Relaxed structures from a DFT study of interstitial Ag in SiO2 (P3221)

They can include metastable forms and reference structures, such as a clean host or a free molecule. Learned potentials proposed many of the starting structures, and made any amorphous part.

A periodic cell (AgO48Si24, atomic moments summing to 0.6 μB), relaxed in r2SCAN:
73
Lattice="-4.9196 -8.521 0 -9.8392 0 0 0 0 -10.8317" pbc="T T T"
Si -8.468 -6.314 -10.766
Si -6.063 -1.913 -10.691
O -11.962 -6.209 -10.393
O -9.467 -1.727 -10.189
O -4.576 -1.579 -10.166
O -7.04 -6.081 -10.062
O -2.115 -2.419 -9.808
O -9.503 -6.912 -9.678
O -4.562 -6.823 -9.667
O -7.024 -2.361 -9.471
Si -11 -6.612 -9.162
Si -3.538 -2.196 -9.094
Si -5.978 -6.56 -8.942
Si -8.54 -2.181 -8.945
O -4.12 -3.608 -8.58
O -11.536 -7.933 -8.415
O -9.058 -3.579 -8.331
O -6.455 -7.93 -8.237
O -10.994 -5.377 -8.126
O -5.852 -5.412 -7.812
O -3.411 -1.198 -7.833
O -8.581 -1.037 -7.792
Si -10.102 -4.304 -7.336
Si -4.948 -4.171 -7.314
Si -12.484 -8.44 -7.211
Si -2.507 -0.068 -7.129
O -11.114 -3.216 -6.706
O -5.898 -3.035 -6.677
O -13.309 -7.16 -6.63
O -8.397 -7.466 -6.51
O -9.289 -5.024 -6.15
O -3.882 -4.637 -6.19
O -6.623 -0.583 -6.071
O -1.622 -0.749 -5.945
Si -6.069 -1.977 -5.468
Si -8.642 -6.298 -5.426
Si -3.549 -6.027 -5.448
Si -11.097 -2.246 -5.421
O -7.248 -5.829 -4.776
O -4.655 -1.674 -4.757
O -11.991 -5.942 -4.654
O -9.636 -2.344 -4.747
O -4.755 -6.213 -4.364
O -7.044 -2.633 -4.356
Ag -9.064 0 -4.404
O -2.296 -2.686 -4.281
O -9.587 -6.855 -4.244
Si -6.201 -6.258 -3.642
Si -8.466 -2.491 -3.603
Si -3.679 -2.231 -3.599
Si -11.004 -6.572 -3.531
O -6.556 -7.74 -3.08
O -11.521 -7.975 -2.916
O -8.86 -3.897 -2.896
O -4.288 -3.526 -2.875
O -3.436 -1.07 -2.508
O -6.186 -5.261 -2.38
O -10.855 -5.498 -2.336
O -8.338 -1.468 -2.311
Si -7.413 -8.447 -1.889
Si -7.567 -0.124 -1.794
Si -9.888 -4.35 -1.738
Si -5.153 -4.218 -1.71
O -13.522 -7.528 -1.237
O -8.335 -7.338 -1.174
O -10.784 -3.107 -1.224
O -6.016 -3.124 -0.92
O -1.499 -0.575 -0.793
O -4.155 -4.987 -0.704
O -6.625 -0.582 -0.562
O -9.042 -4.91 -0.478
Si -13.477 -6.382 -0.087
Si -10.883 -1.957 -0.093

A periodic cell (AgO48Si24, atomic moments summing to 0.6 μB), relaxed in r2SCAN:
73
Lattice="-4.9196 -8.521 0 -9.8392 0 0 0 0 -10.8317" pbc="T T T"
Si -6.213 -2.08 -10.764
O -11.935 -6.181 -10.323
O -6.851 -6.238 -10.336
O -9.62 -1.707 -10.259
O -4.742 -1.813 -10.169
O -9.45 -6.777 -9.764
O -4.488 -6.968 -9.718
O -2.229 -2.405 -9.719
O -7.229 -2.428 -9.541
Si -5.924 -6.696 -9.055
Si -10.889 -6.424 -9.12
Si -3.672 -2.23 -9.038
Si -8.673 -1.927 -8.981
O -6.565 -8.005 -8.366
Ag -7.901 -4.859 -8.363
O -4.064 -3.643 -8.372
O -11.231 -7.691 -8.195
O -10.941 -5.096 -8.195
O -8.491 -0.566 -8.168
O -5.65 -5.61 -7.856
O -9.319 -2.926 -7.893
O -3.65 -1.097 -7.888
Si -12.364 -8.312 -7.24
Si -4.954 -4.296 -7.205
Si -10.177 -4.111 -7.169
Si -2.671 -0.004 -7.221
O -6.049 -3.221 -6.684
O -8.476 -7.322 -6.611
O -13.194 -7.161 -6.501
O -11.332 -3.274 -6.402
O -6.735 -0.738 -6.151
O -9.337 -4.883 -5.996
O -1.822 -0.675 -6.026
O -4.096 -4.742 -5.916
Si -6.193 -2.107 -5.511
Si -8.646 -6.232 -5.426
Si -3.6 -6.143 -5.287
Si -1.37 -2.062 -5.341
O -7.194 -5.919 -4.784
O -9.691 -1.877 -4.824
O -4.759 -1.85 -4.817
O -12.065 -5.907 -4.493
O -7.216 -2.632 -4.378
O -9.604 -6.848 -4.282
O -4.727 -6.742 -4.301
O -2.306 -2.447 -4.086
Si -6.191 -6.528 -3.662
Si -8.652 -2.37 -3.696
Si -3.82 -2.268 -3.571
Si -10.994 -6.605 -3.507
O -6.744 -7.955 -3.144
O -11.526 -8.047 -3.015
O -9.162 -3.74 -3.02
O -4.341 -3.632 -2.895
O -8.54 -1.243 -2.542
O -3.807 -1.092 -2.461
O -6.103 -5.504 -2.411
O -10.806 -5.619 -2.244
Si -7.594 -0.12 -1.883
Si -2.72 -0.023 -1.93
Si -9.945 -4.351 -1.748
Si -5.193 -4.358 -1.73
O -13.419 -7.442 -1.301
O -8.456 -7.341 -1.251
O -10.935 -3.256 -1.102
O -6.161 -3.301 -0.986
O -1.734 -0.707 -0.851
O -6.728 -0.748 -0.675
O -4.17 -4.986 -0.645
O -8.864 -4.833 -0.639
Si -13.419 -6.382 -0.082
Si -8.393 -6.267 -0.051
Si -1.221 -2.018 -0.079

A periodic cell (AgO108Si54, charge +2, atomic moments summing to 0.9 μB), relaxed in r2SCAN:
163
Lattice="7.3794 -4.2605 -10.8317 0 8.521 -10.8317 7.3794 4.2605 10.8317" pbc="T T T"
O 8.829 5.46 -17.531
O 5.75 3.696 -16.851
Si 6.243 2.275 -16.253
O 7.708 2.487 -15.622
O 7.772 5.893 -15.194
Si 6.373 6.093 -14.491
Si 8.696 2.009 -14.437
Si 11.175 6.266 -14.449
O 8.168 0.629 -13.788
O 5.806 4.786 -13.794
O 10.624 4.894 -13.807
O 8.744 3.138 -13.281
O 6.547 7.271 -13.29
O 11.207 7.397 -13.295
Si 7.209 0.031 -12.633
Si 4.798 4.232 -12.634
Si 9.695 4.27 -12.641
O 3.925 5.489 -12.097
O 6.262 1.173 -11.999
O 8.757 5.423 -11.997
O 3.276 7.936 -11.655
O 10.609 3.661 -11.458
O 13.045 7.929 -11.463
O 8.139 -0.57 -11.446
O 5.675 3.658 -11.417
O 8.277 7.9 -11.372
Si 3.779 6.54 -10.88
Si 6.219 2.262 -10.803
Si 11.13 2.288 -10.799
Si 8.734 6.465 -10.764
Si 13.595 6.555 -10.831
Si 8.638 -1.924 -10.748
O 7.688 2.495 -10.189
O 5.217 6.81 -10.211
O 10.183 6.711 -10.135
O 2.728 6.067 -9.774
O 7.661 5.989 -9.661
O 5.234 1.764 -9.624
O 10.141 1.779 -9.626
O 12.652 6.036 -9.624
O 7.685 -2.401 -9.547
Si 1.283 6.283 -9.067
Si 6.187 -2.223 -8.976
Si 3.758 1.996 -9.018
Si 8.671 2.011 -9
Si 11.195 6.236 -8.97
Si 6.201 6.257 -9.025
O 3.285 9.089 -8.462
O 10.653 4.848 -8.367
O 5.631 4.882 -8.403
O 8.153 9.109 -8.415
O 13.042 9.163 -8.366
O 8.117 0.637 -8.35
O 1.406 7.363 -7.877
O 6.278 7.365 -7.859
O 6.219 -1.128 -7.785
O 3.799 3.099 -7.832
O 8.719 3.135 -7.839
O 11.234 7.354 -7.799
Si 2.354 8.514 -7.27
Si 7.194 0.01 -7.185
Si 4.724 4.262 -7.213
Si 9.682 4.27 -7.213
Si 7.217 8.518 -7.232
Si 12.16 8.516 -7.183
O 11.222 1.154 -6.621
O 3.803 5.413 -6.569
O 8.753 5.428 -6.586
O 13.649 5.47 -6.637
O 6.275 9.678 -6.625
O 6.243 1.121 -6.499
O 11.24 9.655 -6.483
O 0.7 3.662 -6.123
O 10.622 3.662 -6.052
O 3.256 7.927 -6.067
O 8.154 7.928 -6.055
O 3.28 -0.594 -6.045
O 8.139 -0.614 -6.025
O 5.653 3.64 -6.027
Si 8.768 -1.998 -5.497
Si 1.218 2.29 -5.488
Si 11.162 2.271 -5.453
Si 3.766 -1.976 -5.379
Si 6.168 2.265 -5.377
Si 3.772 6.545 -5.412
Si 8.691 6.544 -5.419
O 2.683 2.632 -4.876
O 10.195 -1.752 -4.809
O 12.611 2.509 -4.792
O 5.243 6.775 -4.798
O 10.154 6.787 -4.783
O 7.589 2.46 -4.661
O 5.234 -1.719 -4.622
O 10.14 1.775 -4.304
O 12.616 6.031 -4.262
O 5.077 1.76 -4.222
O 2.788 6.049 -4.227
O 7.699 6.038 -4.245
O 5.261 10.28 -4.246
O 10.172 10.421 -4.147
Si 3.61 2.21 -3.672
Si 8.726 2.023 -3.601
Si 13.595 2.017 -3.612
Si 6.236 6.29 -3.621
Si 11.153 6.263 -3.626
Si 8.642 10.537 -3.619
O 13.09 0.627 -2.975
O 2.995 0.799 -2.975
O 5.692 4.91 -2.978
O 10.631 4.889 -2.97
O 8.171 9.156 -2.961
O 8.314 0.595 -2.94
Ag 4.756 -0.255 -2.723
O 3.734 3.24 -2.474
O 6.29 7.403 -2.451
O 11.219 7.393 -2.461
O 8.605 11.688 -2.46
O 8.776 3.124 -2.43
O 13.674 3.129 -2.442
Si 7.465 -0.021 -1.751
Si 12.137 0.024 -1.816
Si 2.079 0.051 -1.768
Si 4.758 4.316 -1.811
Si 9.7 4.29 -1.794
Si 7.223 8.54 -1.796
O 6.35 1.037 -1.21
O 11.213 1.189 -1.192
O 8.752 5.434 -1.171
O 6.295 9.695 -1.16
O 3.828 5.416 -1.119
O 1.212 1.152 -1.046
O 5.7 3.557 -0.74
O 10.618 3.677 -0.615
O 8.172 7.935 -0.637
Si 6.247 2.221 -0.043
Si 11.153 2.285 -0.003
Si 8.693 6.547 0
O 2.77 2.488 0.612
O 7.698 2.457 0.603
O 5.229 6.774 0.623
O 10.16 6.777 0.637
O 7.686 11.108 0.61
O 12.609 2.525 0.652
O 5.222 1.705 1.081
O 10.158 1.746 1.156
O 7.694 6.045 1.166
Si 3.786 1.979 1.768
Si 8.698 1.97 1.794
Si 6.224 6.27 1.789
O 5.727 4.871 2.422
O 10.607 4.866 2.437
O 8.126 9.156 2.374
O 3.872 3.093 2.931
O 6.236 7.407 2.935
O 8.776 3.071 2.979
Si 7.169 8.566 3.542
Si 9.687 4.247 3.605
Si 4.781 4.262 3.583
O 8.732 5.379 4.247
O 5.695 3.651 4.769
Si 6.223 2.261 5.385
O 7.709 2.482 5.99
O 7.684 6.045 6.576

A periodic cell (AgO48Si24, charge +2, atomic moments summing to 0.9 μB), relaxed in r2SCAN:
73
Lattice="-4.9196 -8.521 0 -9.8392 0 0 0 0 -10.8317" pbc="T T T"
Si -8.59 -6.153 -10.764
Si -6.201 -2.055 -10.795
O -12.029 -6.075 -10.284
O -9.616 -1.682 -10.166
O -7.148 -5.885 -10.072
O -4.804 -1.753 -10.063
O -2.24 -2.373 -9.833
O -7.218 -2.736 -9.693
O -9.578 -6.707 -9.602
O -4.643 -6.691 -9.637
Si -11.095 -6.585 -9.081
Si -8.653 -2.318 -9.095
Si -3.628 -2.188 -9.06
Si -6.092 -6.445 -8.997
O -11.616 -7.983 -8.461
O -3.961 -3.624 -8.386
O -6.605 -7.781 -8.282
O -9.258 -3.702 -8.349
O -11.175 -5.48 -7.875
O -3.51 -1.113 -7.868
O -5.916 -5.269 -7.823
O -8.374 -1.383 -7.788
Si -7.526 -8.503 -7.168
Si -10.302 -4.349 -7.19
Si -4.733 -4.322 -7.193
Si -7.484 -0.124 -7.227
Ag -7.499 -3.695 -7.077
O -13.384 -7.616 -6.491
O -8.525 -7.428 -6.495
O -11.119 -3.149 -6.535
O -5.626 -3.214 -6.324
O -6.422 -0.715 -6.161
O -3.814 -5.053 -6.144
O -9.24 -4.955 -6.09
O -1.636 -0.614 -6.038
Si -13.378 -6.447 -5.373
Si -8.595 -6.298 -5.357
Si -10.985 -1.997 -5.378
Si -5.871 -1.926 -5.279
O -7.108 -5.882 -4.869
O -9.44 -1.915 -4.902
O -11.938 -6.272 -4.698
O -4.465 -1.582 -4.634
O -4.677 -6.739 -4.286
O -6.991 -2.481 -4.267
O -9.478 -6.757 -4.106
O -2.052 -2.418 -4.114
Si -6.131 -6.429 -3.67
Si -8.484 -2.276 -3.637
Si -10.948 -6.563 -3.457
Si -3.506 -2.193 -3.462
O -6.747 -7.786 -3.06
O -4.108 -3.596 -2.961
O -8.964 -3.651 -2.948
O -11.397 -7.916 -2.715
O -8.488 -1.083 -2.558
O -6.037 -5.322 -2.505
O -10.94 -5.32 -2.431
O -3.503 -1.118 -2.264
Si -7.542 -8.371 -1.784
Si -9.989 -4.177 -1.803
Si -5.091 -4.21 -1.83
Si -7.613 -0.003 -1.737
O -10.895 -2.944 -1.277
O -13.523 -7.369 -1.196
O -6.027 -3.05 -1.212
O -8.477 -7.243 -1.116
O -1.585 -0.395 -0.661
O -4.204 -4.844 -0.638
O -9.151 -4.764 -0.541
O -6.877 -0.688 -0.47
Si -1.196 -1.85 -0.105
Si -3.683 -6.242 -0.039

A periodic cell (AgO48Si24, charge +2, atomic moments summing to 1 μB), relaxed in r2SCAN:
73
Lattice="-4.9196 -8.521 0 -9.8392 0 0 0 0 -10.8317" pbc="T T T"
O -12.134 -5.707 -10.337
O -9.596 -1.877 -10.172
O -4.659 -1.625 -10.168
O -7.228 -6.125 -10.062
O -2.205 -2.661 -9.907
O -4.663 -6.627 -9.755
O -9.762 -6.691 -9.68
O -7.071 -2.354 -9.68
Si -3.597 -2.396 -9.208
Si -11.199 -6.109 -9.134
Si -6.085 -6.524 -9.004
Si -8.538 -2.214 -9.016
O -4.202 -3.678 -8.484
O -6.407 -7.97 -8.346
O -11.773 -7.461 -8.331
Ag -9.954 -8.51 -8.177
O -8.845 -3.547 -8.174
O -11.021 -4.955 -8.046
O -3.379 -1.217 -8.03
O -8.532 -0.961 -7.985
O -6.029 -5.422 -7.827
Si -12.664 -8.344 -7.225
Si -9.706 -4.488 -7.2
Si -5.108 -4.238 -7.25
Si -2.164 -0.377 -7.243
O -8.885 -5.838 -6.833
O -6.014 -3.033 -6.66
O -1.215 -1.526 -6.692
O -13.615 -7.38 -6.405
O -6.491 -0.488 -6.369
O -7.847 -8.082 -6.096
O -4.122 -4.789 -6.097
O -10.145 -3.785 -5.824
Si -8.354 -6.641 -5.527
Si -6.074 -1.877 -5.532
Si -3.676 -6.138 -5.333
Si -10.773 -2.375 -5.336
O -11.987 -6.033 -4.86
O -4.628 -1.624 -4.899
O -7.116 -5.904 -4.812
O -9.543 -6.898 -4.48
O -2.251 -2.6 -4.461
O -9.677 -1.576 -4.475
O -7.149 -2.188 -4.401
O -4.648 -6.493 -4.109
Si -10.924 -6.517 -3.74
Si -3.641 -2.211 -3.75
Si -6.16 -6.333 -3.567
Si -8.492 -2.105 -3.508
O -4.294 -3.541 -3.107
O -11.482 -7.832 -2.986
O -6.656 -7.727 -2.937
O -8.8 -3.578 -2.927
O -10.729 -5.352 -2.652
O -3.471 -1.124 -2.572
O -6.226 -5.189 -2.43
O -8.375 -1.064 -2.29
Si -9.861 -4.234 -1.903
Si -5.227 -4.045 -1.893
Si -7.539 -8.496 -1.833
Si -12.431 -8.328 -1.779
O -10.844 -3.073 -1.363
O -13.414 -7.146 -1.284
O -6.069 -2.806 -1.282
O -8.558 -7.464 -1.096
O -4.335 -4.654 -0.687
O -1.669 -0.618 -0.685
O -9.093 -4.895 -0.632
O -6.614 -0.325 -0.513
Si -3.755 -6.044 -0.126
Si -10.979 -2.039 -0.14
Si -8.622 -6.292 0.001
Si -6.136 -1.794 -0.04

A periodic cell (AgO48Si24, charge +2, net moment 1 μB), relaxed in HSE06:
73
Lattice="-4.9196 -8.521 0 -9.8392 0 0 0 0 -10.8317" pbc="T T T"
Si -8.56 -6.285 -10.8
Si -13.287 -6.09 -10.782
Si -1.301 -2.2 -10.757
Si -6.037 -2.021 -10.822
O -7.05 -6.124 -10.256
O -9.66 -1.743 -10.267
O -4.618 -1.837 -10.108
O -11.933 -5.855 -10.014
O -4.615 -6.825 -9.885
O -7.169 -2.422 -9.761
O -9.516 -6.749 -9.599
O -2.209 -2.578 -9.524
Si -6.044 -6.559 -9.072
Si -8.602 -2.209 -9.079
Si -10.93 -6.477 -8.883
Si -3.66 -2.255 -8.884
O -6.481 -7.972 -8.45
O -11.542 -7.859 -8.355
O -9.106 -3.589 -8.444
O -4.146 -3.604 -8.186
O -8.556 -1.05 -7.973
O -5.929 -5.447 -7.941
O -3.547 -1.05 -7.834
O -10.816 -5.412 -7.692
Si -12.509 -8.51 -7.236
Si -7.455 -8.469 -7.242
Si -9.904 -4.191 -7.17
Si -5.135 -4.301 -7.128
O -8.296 -7.216 -6.689
O -13.441 -7.382 -6.568
O -6.181 -3.235 -6.53
O -10.829 -3.051 -6.52
O -8.873 -4.736 -6.051
O -6.692 -0.69 -6.104
O -1.661 -0.557 -6.035
O -4.277 -4.939 -5.928
Si -8.424 -6.17 -5.475
Si -3.654 -6.31 -5.368
Si -6.166 -2.049 -5.433
Si -1.142 -1.931 -5.378
O -4.663 -1.839 -4.893
O -12.02 -6.031 -4.786
O -7.021 -6.028 -4.687
O -9.574 -1.626 -4.648
O -9.488 -6.71 -4.396
O -2.179 -2.449 -4.253
O -4.586 -6.874 -4.155
O -7.102 -2.428 -4.166
Si -10.916 -6.487 -3.721
Si -3.677 -2.289 -3.713
Si -6.035 -6.544 -3.547
Si -8.547 -2.151 -3.536
O -11.323 -7.912 -3.064
O -4.155 -3.658 -3.016
O -6.559 -7.923 -2.786
O -9.087 -3.473 -2.816
O -3.704 -1.127 -2.564
O -10.845 -5.426 -2.512
O -8.408 -0.971 -2.375
O -5.902 -5.494 -2.327
Si -12.162 -8.48 -1.856
Si -9.992 -4.288 -1.776
Si -5.023 -4.246 -1.803
Si -2.814 -0.046 -1.839
O -8.578 -7.431 -1.124
O -13.083 -7.26 -1.145
O -11.062 -3.295 -1.073
O -5.98 -3.138 -1.15
Ag -5.027 -8.264 -0.911
O -1.86 -0.793 -0.667
O -6.398 -0.599 -0.677
O -9.046 -4.907 -0.63
O -4.014 -4.78 -0.642

A periodic cell (AgO48Si24, charge +1), relaxed in HSE06:
73
Lattice="-4.9196 -8.521 0 -9.8392 0 0 0 0 -10.8317" pbc="T T T"
Si -8.61 -6.299 -10.821
O -4.723 -1.701 -10.166
O -7.23 -5.881 -10.108
O -12.013 -5.841 -10.124
O -9.63 -2.174 -10.089
Ag -9.117 -0.003 -9.933
O -4.71 -6.355 -9.772
O -2.311 -2.646 -9.754
O -9.641 -6.828 -9.699
O -7.093 -2.687 -9.738
Si -11.056 -6.522 -9.007
Si -6.157 -6.314 -9.011
Si -8.492 -2.563 -8.974
Si -3.691 -2.228 -9.043
O -11.722 -7.909 -8.496
O -6.467 -7.803 -8.453
O -8.919 -3.917 -8.263
O -4.235 -3.542 -8.307
O -3.446 -1.051 -7.977
O -8.419 -1.335 -7.897
O -10.909 -5.526 -7.753
O -6.084 -5.301 -7.78
Si -7.408 -8.478 -7.301
Si -7.567 -0.099 -7.251
Si -9.956 -4.398 -7.111
Si -5.062 -4.244 -7.12
O -13.494 -7.555 -6.587
O -8.323 -7.345 -6.624
O -10.838 -3.151 -6.615
O -5.953 -3.168 -6.339
O -6.529 -0.627 -6.157
O -1.546 -0.631 -6.188
O -4.047 -4.994 -6.123
O -9.096 -4.962 -5.88
Si -13.435 -6.387 -5.458
Si -10.918 -2.001 -5.484
Si -8.467 -6.351 -5.365
Si -6.01 -1.913 -5.336
O -11.93 -6.256 -4.904
O -9.478 -1.757 -4.809
O -4.548 -1.558 -4.769
O -7.036 -6.078 -4.691
O -9.467 -6.969 -4.26
O -2.117 -2.451 -4.34
O -4.557 -6.773 -4.223
O -7.011 -2.272 -4.127
Si -10.929 -6.612 -3.695
Si -3.547 -2.177 -3.665
Si -8.516 -2.138 -3.574
Si -5.996 -6.528 -3.548
O -4.174 -3.566 -3.148
O -11.444 -7.897 -2.869
O -8.964 -3.53 -2.903
O -6.461 -7.898 -2.844
O -10.872 -5.353 -2.696
O -5.917 -5.377 -2.417
O -3.401 -1.181 -2.406
O -8.575 -0.966 -2.449
Si -9.981 -4.281 -1.91
Si -5.038 -4.129 -1.919
Si -12.487 -8.425 -1.78
Si -2.486 -0.048 -1.73
O -11.004 -3.223 -1.252
O -5.992 -3.001 -1.279
O -8.363 -7.471 -1.058
O -13.339 -7.189 -1.134
O -4.003 -4.609 -0.764
O -9.158 -4.985 -0.723
O -1.549 -0.723 -0.576
O -6.809 -0.62 -0.534
Si -3.573 -5.963 -0.055
Si -11.077 -2.213 -0.019
Si -6.139 -2.006 -0.024

A periodic cell (AgO48Si24, net moment 1 μB), relaxed in HSE06:
73
Lattice="-4.9196 -8.521 0 -9.8392 0 0 0 0 -10.8317" pbc="T T T"
Si -8.481 -6.305 -10.766
O -11.912 -5.93 -10.187
O -4.732 -1.742 -10.167
O -7.029 -6.009 -10.139
O -9.776 -2.073 -10.15
O -7.209 -2.495 -9.81
O -2.396 -2.81 -9.685
O -9.501 -6.753 -9.606
O -4.459 -6.155 -9.387
Si -10.98 -6.491 -9.012
Si -8.605 -2.342 -9.046
Si -3.75 -2.257 -9.002
Si -5.993 -6.352 -8.945
O -11.559 -7.876 -8.418
O -6.321 -7.86 -8.422
O -8.967 -3.704 -8.292
O -4.4 -3.441 -8.16
O -8.54 -1.114 -8.001
O -3.396 -1.023 -8.04
O -10.883 -5.425 -7.798
O -6.205 -5.342 -7.708
Si -7.358 -8.47 -7.337
Si -7.595 -0.002 -7.297
Si -9.944 -4.296 -7.15
Si -5.232 -4.244 -7.05
O -8.257 -7.271 -6.767
O -13.451 -7.416 -6.6
O -10.872 -3.125 -6.554
O -6.233 -3.235 -6.312
O -6.666 -0.663 -6.158
O -1.634 -0.622 -6.115
O -9.032 -4.891 -5.963
O -4.195 -4.92 -6.015
Si -8.452 -6.316 -5.492
Si -3.647 -6.314 -5.419
Si -1.149 -1.987 -5.419
Si -6.166 -1.954 -5.348
O -4.642 -1.744 -4.876
O -12.007 -6.09 -4.821
O -7.085 -6.103 -4.679
O -9.564 -1.725 -4.723
O -9.529 -7.015 -4.53
O -2.193 -2.457 -4.287
O -4.621 -6.837 -4.242
O -7.09 -2.265 -4.073
Si -10.902 -6.652 -3.788
Si -3.671 -2.237 -3.69
Si -6.047 -6.578 -3.543
Si -8.578 -2.086 -3.502
O -11.365 -8.045 -3.131
O -4.179 -3.615 -3.041
O -6.536 -7.952 -2.837
O -9.027 -3.453 -2.8
O -10.619 -5.531 -2.677
O -3.646 -1.095 -2.548
O -5.962 -5.426 -2.422
O -8.567 -0.883 -2.417
Si -12.345 -8.365 -1.894
Si -9.919 -4.375 -1.837
Si -5.053 -4.233 -1.828
Si -2.649 -0.1 -1.793
O -12.941 -6.938 -1.452
O -11.075 -3.476 -1.156
O -6.019 -3.082 -1.232
O -8.397 -7.487 -1.03
O -8.985 -4.967 -0.67
O -4.101 -4.759 -0.653
O -1.832 -0.98 -0.688
O -6.612 -0.57 -0.699
Si -6.142 -1.976 -0.072
Ag -4.81 -8.322 -0.006
Si -3.558 -6.16 -0.004
Si -1.378 -2.384 -0.004

A periodic cell (AgO48Si24, charge -1), relaxed in HSE06:
73
Lattice="-4.9196 -8.521 0 -9.8392 0 0 0 0 -10.8317" pbc="T T T"
Si -8.462 -6.31 -10.733
O -11.946 -5.992 -10.183
O -4.756 -1.741 -10.172
O -7.031 -5.983 -10.092
O -9.828 -2.118 -10.132
O -7.242 -2.469 -9.851
O -2.449 -2.87 -9.699
O -9.506 -6.757 -9.595
O -4.426 -5.919 -9.277
Si -8.623 -2.339 -9.061
Si -11.003 -6.506 -9.023
Si -3.77 -2.25 -9.01
Si -5.928 -6.297 -8.935
O -11.524 -7.898 -8.378
O -6.244 -7.817 -8.399
O -8.959 -3.705 -8.294
O -4.463 -3.329 -8.077
O -3.326 -0.992 -8.121
O -8.542 -1.133 -7.991
O -10.887 -5.425 -7.81
O -6.262 -5.324 -7.668
Si -7.31 -8.453 -7.374
Si -7.594 -0.019 -7.291
Si -9.941 -4.305 -7.163
Si -5.261 -4.246 -7.031
O -8.247 -7.283 -6.807
O -13.444 -7.434 -6.585
O -10.859 -3.133 -6.546
O -6.258 -3.276 -6.229
O -6.685 -0.696 -6.145
O -1.628 -0.631 -6.134
O -9.029 -4.903 -5.979
O -4.189 -4.928 -6.029
Si -8.457 -6.339 -5.529
Si -3.649 -6.318 -5.419
Si -1.149 -1.988 -5.42
Si -6.182 -1.968 -5.311
O -4.654 -1.748 -4.859
O -12.017 -6.088 -4.807
O -7.104 -6.14 -4.694
O -9.575 -1.723 -4.705
O -9.553 -7.058 -4.613
O -4.639 -6.841 -4.256
O -2.205 -2.45 -4.295
O -7.105 -2.261 -4.034
Si -10.889 -6.677 -3.807
Si -3.679 -2.239 -3.676
Si -6.061 -6.586 -3.549
Si -8.587 -2.033 -3.465
O -11.32 -8.083 -3.169
O -4.174 -3.617 -3.027
O -6.548 -7.963 -2.845
O -10.489 -5.528 -2.763
O -9.035 -3.373 -2.718
O -5.998 -5.405 -2.466
O -3.649 -1.087 -2.546
O -8.569 -0.792 -2.441
Si -12.331 -8.28 -1.903
Si -9.903 -4.387 -1.829
Si -5.055 -4.259 -1.817
Si -2.635 -0.114 -1.777
O -12.751 -6.788 -1.561
O -6.02 -3.088 -1.244
O -11.101 -3.55 -1.143
O -8.358 -7.502 -0.99
O -8.973 -4.987 -0.665
O -4.14 -4.821 -0.657
O -1.846 -1.046 -0.703
O -6.588 -0.557 -0.746
Si -6.157 -1.961 -0.106
Ag -14.649 -8.333 -0.003
Si -3.63 -6.286 -0.004
Si -1.414 -2.445 -0.003

A periodic cell (AgO48Si24, charge +3), relaxed in HSE06:
73
Lattice="-4.9196 -8.521 0 -9.8392 0 0 0 0 -10.8317" pbc="T T T"
Si -8.576 -6.277 -10.804
Si -13.316 -6.091 -10.775
Si -6.03 -2.015 -10.811
Si -11.107 -2.216 -10.737
O -7.071 -6.11 -10.254
O -9.63 -1.73 -10.269
O -4.608 -1.81 -10.113
O -11.956 -5.908 -10.023
O -4.665 -6.888 -9.946
O -7.149 -2.425 -9.743
O -9.53 -6.763 -9.613
O -2.209 -2.531 -9.527
Si -6.086 -6.571 -9.073
Si -8.576 -2.213 -9.057
Si -10.931 -6.503 -8.878
Si -3.668 -2.232 -8.876
O -9.116 -3.596 -8.46
O -6.504 -7.98 -8.447
O -11.538 -7.881 -8.347
O -4.137 -3.593 -8.195
O -5.886 -5.447 -7.971
O -8.555 -1.059 -7.954
O -3.571 -1.042 -7.815
O -10.829 -5.412 -7.711
Si -12.508 -8.515 -7.221
Si -7.474 -8.464 -7.227
Si -9.914 -4.194 -7.177
Si -5.12 -4.291 -7.134
O -8.301 -7.197 -6.689
O -13.44 -7.376 -6.575
O -6.167 -3.229 -6.522
O -10.836 -3.045 -6.544
O -8.883 -4.731 -6.052
O -6.694 -0.688 -6.082
O -1.676 -0.551 -6.026
O -4.273 -4.929 -5.93
Si -8.43 -6.162 -5.467
Si -3.642 -6.299 -5.381
Si -6.16 -2.045 -5.42
Si -1.148 -1.933 -5.396
O -4.665 -1.822 -4.858
O -12.005 -6.017 -4.81
O -7.026 -6.041 -4.67
O -9.578 -1.626 -4.665
O -9.485 -6.707 -4.38
O -2.17 -2.466 -4.264
O -4.562 -6.858 -4.154
O -7.105 -2.424 -4.15
Si -10.922 -6.474 -3.731
Si -3.658 -2.301 -3.709
Si -6.004 -6.518 -3.551
Si -8.57 -2.175 -3.559
O -11.349 -7.901 -3.07
O -4.142 -3.659 -3.004
O -9.105 -3.489 -2.831
O -6.488 -7.917 -2.749
O -10.877 -5.43 -2.504
O -3.647 -1.143 -2.54
O -8.441 -0.982 -2.373
O -5.9 -5.481 -2.322
Si -12.158 -8.517 -1.88
Si -2.792 -0.021 -1.851
Si -10.01 -4.294 -1.785
Si -5.026 -4.233 -1.799
O -13.15 -7.305 -1.153
O -8.568 -7.433 -1.126
O -11.066 -3.284 -1.07
O -5.975 -3.123 -1.145
Ag -4.996 -8.295 -0.913
O -1.771 -0.752 -0.668
O -6.413 -0.596 -0.677
O -9.066 -4.906 -0.636
O -4.018 -4.783 -0.635
